Crystal record: Mn6Ni16Ge7 (Fm-3m)

The starting structure is Materials Project mp-1194507.

VASP relaxed the atoms and the lattice in PBE, with PBE PAW potentials (Mn_pv, Ni_pv, Ge_d), a 520 eV cutoff, Gaussian smearing of 0.1 eV and 4×4×4 k-points along the computed cell's own vectors. The spins are collinear and spin–orbit coupling is left out, so no moment has an orbital part. An atom's moment is the part within a sphere round it, so the atoms' moments needn't add up to the cell's. In a test, such moments on V to Ni lay typically 0.2 to 0.4 μB from measured ordered moments. In a test, a search of spin orders like the one below ended with antiparallel spins for three in four known antiferromagnets, and with parallel ones for seven in eight ferromagnets.

Computing times, on virtual CPUs of a shared server
Method | k-points | Work | Runs | Total CPU time
PBE (VASP) | 4×4×4 | 1 cell of 29 atoms, relaxed | 5 | 6.6 h
A total includes any relaxation, mostly from another method's geometry, and further runs for band edges, spin states, other properties or references, whose cells and meshes can differ.

The PBE formation energy is against the pure elements, each relaxed by the same method, and has no fitted corrections. In a test on known compounds, such values lay typically 0.05 eV per atom from measured enthalpies, and over 0.18 in one case of ten. It doesn't show whether the crystal is stable against other compounds.

Net spin moment of the 29-atom cell: PBE gives 23.12 μB
Formation energy: PBE gives −0.213 eV/atom
Volume: PBE gives 12.52 Å³ per atom

In PBE the state given has parallel spins, and no gap or one of under 0.1 eV. Its spins started with sizes of 4 μB on Mn and 1.5 μB on Ni. The crystal was first relaxed from a start with parallel spins, and two other patterns of signs were then tried at that geometry. The first state is the one given. The nearest other had antiparallel spins that cancel, and lay 7 meV per atom of Mn above it. So small a difference leaves the true order open. The relaxation kept the symmetry of the atoms and their starting spins. Any distortions of under 0.02 Å were then averaged out.

The crystal is cubic (Fm-3m). Its 29-atom cell in POSCAR format:
Mn6Ni16Ge7
1.0
0 5.6621 5.6621
5.6621 0 5.6621
5.6621 5.6621 0
Mn Ni Ge
6 16 7
Direct
0.692 0.692 0.308
0.308 0.692 0.308
0.692 0.308 0.308
0.308 0.308 0.692
0.692 0.308 0.692
0.308 0.692 0.692
0.8818 0.8818 0.3547
0.8818 0.3547 0.8818
0.3547 0.8818 0.8818
0.8818 0.8818 0.8818
0.1182 0.1182 0.6453
0.1182 0.6453 0.1182
0.6453 0.1182 0.1182
0.1182 0.1182 0.1182
0.6652 0.6652 0.0043
0.6652 0.0043 0.6652
0.0043 0.6652 0.6652
0.6652 0.6652 0.6652
0.3348 0.3348 0.9957
0.3348 0.9957 0.3348
0.9957 0.3348 0.3348
0.3348 0.3348 0.3348
0 0 0
0 0 0.5
0.5 0 0.5
0 0.5 0.5
0.5 0.5 0
0 0.5 0
0.5 0 0

Spin moments in μB, in the same order of atoms:
PBE: 3.62 3.62 3.62 3.62 3.62 3.62 0.04 0.04 0.04 0.04 0.04 0.04 0.04 0.04 0.15 0.15 0.15 0.15 0.15 0.15 0.15 0.15 −0.01 −0.05 −0.05 −0.05 −0.05 −0.05 −0.05